Relaxed structures: CrCo2Si

Films of CrCo2Si with (110) faces were cut to different thicknesses. Each has the bulk's composition, and bare surfaces. Indices refer to the conventional cell of the ordered crystal (Fm-3m). The in-plane lattice was held at the bulk's, and all atoms relaxed.

CrCo2Si (Fm-3m), spin-polarized, relaxed in PBEsol (VASP):
{"group": "Fm-3m", "cell": {"a": 5.566}, "sites": [["Co", "8c", 0.25, 0.25, 0.25], ["Cr", "4a", 0, 0, 0], ["Si", "4b", 0, 0, 0.5]]}

The (110) surface of CrCo2Si (Fm-3m), 3.9 Å film, spin-polarized, relaxed in PBEsol (VASP):
8
Lattice="3.9359 0 0 0 5.5662 0 0 0 14.968" pbc="T T F"
Cr 1.968 2.783 6.422
Si 1.968 0 6.514
Co 0 1.305 6.62
Co 0 4.262 6.62
Co 1.968 1.479 8.348
Co 1.968 4.088 8.348
Cr 0 0 8.546
Si 0 2.783 8.454

The (110) surface of CrCo2Si (Fm-3m), 5.9 Å film, spin-polarized, relaxed in PBEsol (VASP):
12
Lattice="3.9359 0 0 0 5.5662 0 0 0 16.9359" pbc="T T F"
Cr 1.968 2.783 6.394
Si 1.968 0 6.528
Co 0 1.354 6.648
Co 0 4.212 6.648
Cr 0 0 8.468
Co 1.968 1.429 8.468
Si 0 2.783 8.468
Co 1.968 4.138 8.468
Co 0 1.354 10.288
Co 0 4.212 10.288
Si 1.968 0 10.407
Cr 1.968 2.783 10.542

The (110) surface of CrCo2Si (Fm-3m), 7.9 Å film, spin-polarized, relaxed in PBEsol (VASP):
16
Lattice="3.9359 0 0 0 5.5662 0 0 0 18.9039" pbc="T T F"
Cr 1.968 2.783 6.378
Si 1.968 0 6.526
Co 0 1.379 6.659
Co 0 4.187 6.659
Cr 0 0 8.422
Co 1.968 1.42 8.497
Si 0 2.783 8.508
Co 1.968 4.146 8.497
Si 1.968 0 10.396
Co 0 1.363 10.407
Co 0 4.203 10.407
Cr 1.968 2.783 10.482
Co 1.968 1.404 12.245
Co 1.968 4.162 12.245
Si 0 2.783 12.377
Cr 0 0 12.526
